CrBO3 (R-3c)

The starting structure is Materials Project mp-19299.

VASP relaxed the atoms and the lattice in PBE+U, with PBE PAW potentials (B, O, Cr_pv), a 520 eV cutoff, Gaussian smearing of 0.05 eV, U = 3.7 eV on Cr d and 6×6×6 k-points along the computed cell's own vectors. r2SCAN was run once at that geometry, with no U, from the same starting spins. Its potential for Cr has the 3p shell in the core. The spins are collinear and spin–orbit coupling is left out, so no moment has an orbital part. An atom's moment is the part within a sphere round it, so the atoms' moments needn't add up to the cell's. In a test, such moments on V to Ni lay typically 0.2 to 0.4 μB from measured ordered moments. In a test, a search of spin orders like the one below ended with antiparallel spins for three in four known antiferromagnets, and with parallel ones for seven in eight ferromagnets.

Computing times, on virtual CPUs of a shared Intel Xeon server
Method | k-points | Work | Runs | Total CPU time
PBE+U (VASP) | 6×6×6 | 1 cell of 10 atoms, relaxed | 5 | 26 min
r2SCAN (VASP) | 6×6×6 | 1 cell of 10 atoms, fixed geometry | 1 | 6.3 min
A total includes any relaxation, mostly from another method's geometry, and further runs for band edges, spin states, other properties or references, whose cells and meshes can differ.

The PBE+U formation energy is against the pure elements, each relaxed by the same method but with no U on Cr. It includes the fitted corrections of Wang et al. (2021) that the Materials Project uses: −0.687 eV for each O and −1.999 eV for each Cr. In a test on known compounds, such values lay typically 0.05 eV per atom from measured enthalpies, and over 0.18 in one case of ten. It doesn't show whether the crystal is stable against other compounds.

The crystal is trigonal, R-3c (No. 167, hexagonal axes), with a = 4.647 Å, c = 14.585 Å. These and the sites are of the conventional cell, and the computed one has 10 atoms.

Element | Site | Position | Spin moment in PBE+U (μB) | Spin moment in r2SCAN (μB)
B | 6a | 0, 0, 1/4 | 0.02 | 0.02
O | 18e | 0, 0.2982, 1/4 | −0.03 | −0.01
Cr | 6b | 0, 0, 0 | 2.97 | 2.92

Net spin moment of the 10-atom cell: PBE+U gives 6.00 μB, r2SCAN gives 6.00 μB
Formation energy: PBE+U gives −2.617 eV/atom
Volume: PBE+U gives 9.09 Å³ per atom

In PBE+U the state given has parallel spins, and a gap at the computed k-points. Its spins started with sizes of 4 μB on Cr. The crystal was first relaxed from a start with parallel spins, and two other patterns of signs were then tried at that geometry. The first state is the one given. The nearest other had antiparallel spins that cancel, and lay 4 meV per atom of Cr above it. So small a difference leaves the true order open. The relaxation kept the symmetry of the atoms and their starting spins. Any distortions of under 0.02 Å were then averaged out.

The measured lattice constant a is 4.573 Å (Schmidt, 1964), while PBE+U gives 4.647 Å. The measured lattice constant c is 14.23 Å (Schmidt, 1964), while PBE+U gives 14.585 Å. The measured magnetic order is antiferromagnetic (quoted by Kuzmin et al., 2023).